Relaxed structures: La2CuSn6

Films of La2CuSn6 with (010) faces were cut to different thicknesses. Each has the bulk's composition, and bare surfaces. Indices refer to the conventional cell of the ordered crystal (Amm2). The in-plane lattice was held at the bulk's, and all atoms relaxed.

La2CuSn6 (Amm2), relaxed in r2SCAN+SOC:
{"group": "Amm2", "cell": {"a": 4.541, "b": 4.502, "c": 23.811}, "sites": [["Cu", "2b", 0.5, 0, 0.4443], ["La", "2a", 0, 0, 0.6643], ["La", "2a", 0, 0, 0.9994], ["Sn", "2a", 0, 0, 0.2687], ["Sn", "2a", 0, 0, 0.3885], ["Sn", "2b", 0.5, 0, 0.1253], ["Sn", "2b", 0.5, 0, 0.5498], ["Sn", "2b", 0.5, 0, 0.7681], ["Sn", "2b", 0.5, 0, 0.8884]]}

The (010) surface of La2CuSn6 (Amm2), 4.5 Å film, relaxed in r2SCAN:
18
Lattice="23.8235 0 0 0 4.5408 0 0 0 15.2327" pbc="T T F"
Sn 2.404 0 5.783
Sn 22.4 2.27 6.11
Cu 1.138 2.27 6.177
Sn 9.575 2.27 6.385
Sn 5.108 0 6.691
Sn 17.593 2.27 6.765
La 20.014 0 6.996
La 11.922 0 7.08
Sn 14.745 2.27 7.134
Sn 2.834 2.27 8.099
La 0.01 0 8.153
La 8.103 0 8.237
Sn 17.02 0 8.541
Sn 5.682 2.27 8.468
Sn 21.487 2.27 8.848
Sn 10.488 2.27 9.123
Cu 13.05 2.27 9.055
Sn 14.316 0 9.45

The (010) surface of La2CuSn6 (Amm2), 4.5 Å film, relaxed in PBEsol:
18
Lattice="23.4893 0 0 0 4.4732 0 0 0 15.2327" pbc="T T F"
Sn 22.145 2.237 5.881
Sn 2.527 0 6.021
Cu 1.18 2.237 6.269
Sn 17.316 2.237 6.393
La 19.718 0 6.503
Sn 9.215 2.237 6.717
Sn 14.483 2.237 6.92
Sn 5.204 0 6.98
La 11.64 0 7.207
La 23.384 0 8.026
Sn 16.949 0 8.252
Sn 2.739 2.237 8.313
Sn 20.96 2.237 8.516
La 7.973 0 8.73
Sn 5.572 2.237 8.839
Cu 12.924 2.237 8.964
Sn 14.271 0 9.212
Sn 10.4 2.237 9.351

The (010) surface of La2CuSn6 (Amm2), 6.7 Å film, relaxed in r2SCAN:
27
Lattice="23.8235 0 0 0 4.5408 0 0 0 17.4654" pbc="T T F"
Sn 9.44 2.27 6.286
Sn 14.558 2.27 6.344
Sn 22.448 2.27 6.289
Sn 2.392 0 6.366
La 11.977 0 6.508
La 19.959 0 6.512
Cu 1.137 2.27 6.749
Sn 17.382 2.27 6.708
Sn 5.289 0 6.824
La 8.143 0 8.733
Sn 14.614 0 8.733
Sn 17.424 0 8.733
La 23.673 0 8.733
Sn 2.774 2.27 8.733
Sn 5.685 2.27 8.733
Sn 10.838 2.27 8.733
Cu 13.368 2.27 8.733
Sn 20.921 2.27 8.733
Sn 5.289 0 10.641
Cu 1.137 2.27 10.717
Sn 17.382 2.27 10.757
La 11.977 0 10.958
La 19.959 0 10.953
Sn 2.392 0 11.099
Sn 14.558 2.27 11.122
Sn 9.44 2.27 11.18
Sn 22.448 2.27 11.177

The (010) surface of La2CuSn6 (Amm2), 6.7 Å film, relaxed in PBEsol:
27
Lattice="23.4893 0 0 0 4.4732 0 0 0 17.4654" pbc="T T F"
Sn 9.251 2.237 6.288
Sn 22.12 2.237 6.31
Sn 2.368 0 6.394
Sn 14.331 2.237 6.354
La 19.683 0 6.51
La 11.792 0 6.553
Sn 17.154 2.237 6.729
Sn 5.26 0 6.827
Cu 1.113 2.237 6.797
La 8.047 0 8.733
Sn 14.422 0 8.733
Sn 17.228 0 8.733
La 23.338 0 8.733
Sn 2.793 2.237 8.733
Sn 5.693 2.237 8.733
Sn 10.644 2.237 8.733
Cu 13.153 2.237 8.733
Sn 20.568 2.237 8.733
Sn 5.26 0 10.639
Cu 1.113 2.237 10.668
Sn 17.154 2.237 10.737
La 11.792 0 10.912
La 19.683 0 10.956
Sn 2.368 0 11.071
Sn 14.331 2.237 11.112
Sn 9.251 2.237 11.178
Sn 22.12 2.237 11.156

The (010) surface of La2CuSn6 (Amm2), 8.9 Å film, relaxed in r2SCAN:
36
Lattice="23.8235 0 0 0 4.5408 0 0 0 19.6981" pbc="T T F"
Sn 2.315 0 6.054
Sn 22.368 2.27 6.215
Sn 9.499 2.27 6.357
Cu 1.061 2.27 6.538
La 19.901 0 6.552
Sn 14.541 2.27 6.594
La 11.975 0 6.675
Sn 17.419 2.27 6.713
Sn 5.061 0 6.897
Sn 2.829 2.27 8.361
La 23.738 0 8.541
La 8.096 0 8.561
Sn 14.635 0 8.705
Sn 17.479 0 8.73
Sn 5.697 2.27 8.727
Sn 20.892 2.27 8.715
Sn 10.839 2.27 8.838
Cu 13.368 2.27 9.111
Cu 1.456 2.27 10.587
Sn 22.751 2.27 10.861
Sn 2.723 0 10.994
Sn 5.567 0 10.968
Sn 8.98 2.27 10.983
Sn 17.609 2.27 10.972
La 20.007 0 11.137
La 11.826 0 11.158
Sn 14.741 2.27 11.338
Sn 16.972 0 12.801
La 0.063 0 13.023
Sn 5.507 2.27 12.985
La 7.989 0 13.146
Sn 2.629 2.27 13.104
Cu 12.972 2.27 13.16
Sn 21.411 2.27 13.341
Sn 10.456 2.27 13.483
Sn 14.227 0 13.644

The (010) surface of La2CuSn6 (Amm2), 8.9 Å film, relaxed in PBEsol:
36
Lattice="23.4893 0 0 0 4.4732 0 0 0 19.6981" pbc="T T F"
Sn 2.312 0 6.097
Sn 22.051 2.237 6.215
Sn 9.314 2.237 6.404
La 19.63 0 6.498
Cu 1.053 2.237 6.583
Sn 14.312 2.237 6.621
Sn 17.188 2.237 6.678
La 11.794 0 6.766
Sn 5.038 0 6.988
Sn 2.818 2.237 8.4
La 23.399 0 8.529
La 8.008 0 8.62
Sn 14.438 0 8.744
Sn 17.276 0 8.699
Sn 20.51 2.237 8.674
Sn 5.675 2.237 8.854
Sn 10.637 2.237 8.888
Cu 13.147 2.237 9.113
Cu 1.402 2.237 10.585
Sn 17.42 2.237 10.845
Sn 22.382 2.237 10.81
Sn 2.694 0 10.954
Sn 5.531 0 10.999
Sn 8.765 2.237 11.024
La 19.753 0 11.078
La 11.654 0 11.169
Sn 14.563 2.237 11.298
Sn 16.783 0 12.71
La 0.049 0 12.932
Sn 5.444 2.237 13.02
Sn 2.568 2.237 13.077
Cu 12.797 2.237 13.115
La 7.885 0 13.2
Sn 21.059 2.237 13.294
Sn 10.307 2.237 13.483
Sn 14.057 0 13.601

The (010) surface of La2CuSn6 (Amm2), 8.9 Å film, relaxed in r2SCAN+SOC:
36
Lattice="23.8119 0 0 0 4.5406 0 0 0 19.6981" pbc="T T F"
Sn 2.324 0 6.073
Sn 22.353 2.27 6.222
Sn 9.495 2.27 6.354
Cu 1.059 2.27 6.542
La 19.889 0 6.557
Sn 14.534 2.27 6.596
La 11.968 0 6.677
Sn 17.41 2.27 6.725
Sn 5.079 0 6.876
Sn 2.826 2.27 8.365
La 23.724 0 8.54
La 8.092 0 8.556
Sn 14.626 0 8.706
Sn 17.468 0 8.739
Sn 5.691 2.27 8.711
Sn 20.876 2.27 8.72
Sn 10.831 2.27 8.836
Cu 13.358 2.27 9.11
Cu 1.452 2.27 10.588
Sn 22.737 2.27 10.862
Sn 2.72 0 10.992
Sn 5.562 0 10.959
Sn 8.97 2.27 10.978
Sn 17.597 2.27 10.987
La 19.997 0 11.142
La 11.818 0 11.158
Sn 14.732 2.27 11.333
Sn 16.985 0 12.822
La 0.062 0 13.021
Sn 5.504 2.27 12.973
La 7.983 0 13.141
Sn 2.628 2.27 13.102
Cu 12.965 2.27 13.156
Sn 21.401 2.27 13.344
Sn 10.447 2.27 13.476
Sn 14.229 0 13.625
